Ba2SnS3 (C2/c)

This crystal was built from Sr2SnS3 (C2/c) by replacing Sr by Ba.

Method
We optimised the atoms and lattice with plane-wave r2SCAN in our DFT code, keeping the symmetry. We then ran the hybrid HSE06 (our DFT code) on the result. For comparison we relaxed it with PBEsol (our DFT code).

Computing times, on virtual CPUs of a shared AMD EPYC server
Method | k-points | One run
r2SCAN (our DFT code) | 5×5×3 | 87 s on 1 CPU
PBEsol (our DFT code) | 5×5×3 | 65 s on 1 CPU
MS2 (GPAW) | 5×5×3 | not given
DD-r2SCANH (our DFT code) | 3×3×2 | 71 s on 2 CPUs
HSE06 (our DFT code) | 3×3×2 | 81 s on 1 CPU
One run is the wall time to compute the 12-atom cell from scratch, at fixed geometry with those k-points, plus any analysis of its bands, orbitals and charges, which differs between methods. One run of DD-r2SCANH (our DFT code) leaves out the run for its permittivity. Semilocal runs correct the energies, forces and stresses of HSE06 (our DFT code) for a coarse k-mesh, and a single run's time leaves them out.

A machine-learned potential finds that this structure, once disturbed, distorts and gains at least 10 meV per atom. The formation energy's elemental references include the S8 molecule. The HSE06 k-mesh is coarse, which can put its gap about 0.05 eV off.

Structure
{"space_group": "C2/c (No. 15)", "abc_angstrom": [13.895, 6.365, 8.822], "angles": [90, 108.46, 90], "sites": [["S", "4e", 0, 0.0905, 0.25], ["S", "8f", 0.1608, 0.4976, 0.0804], ["Ba", "8f", 0.1666, 0.0018, 0.5835], ["Sn", "4e", 0, 0.4905, 0.25]]}

Ba has 6 S at 3.16 to 3.19 Å; Sn has 5 S at 2.55 to 3.06 Å.

Properties
Property | r2SCAN | HSE06 | PBEsol
Band gap (eV) | 2.15 | 2.57 | 1.63
Formation energy (eV/atom) | −1.767 | n/a | −1.582
Volume per atom (Å³) | 30.84 | n/a | 29.50
Harmonic-mean electron mass (m_e) | 0.694 | 0.701 | 0.621
Harmonic-mean hole mass (m_e) | 0.88 | 0.81 | 0.71
Mean electronic permittivity | 5.92 | n/a | 6.90

In r2SCAN the gap is indirect; the valence edge is mainly S p and Sn s; the conduction edge is mainly Ba d. AK13 in the program VASP disagrees on the harmonic-mean electron mass, giving 1.199 m_e.

Stability
At 0 K, r2SCAN finds it unstable, with imaginary vibration at the zone centre (down to 72i cm⁻¹).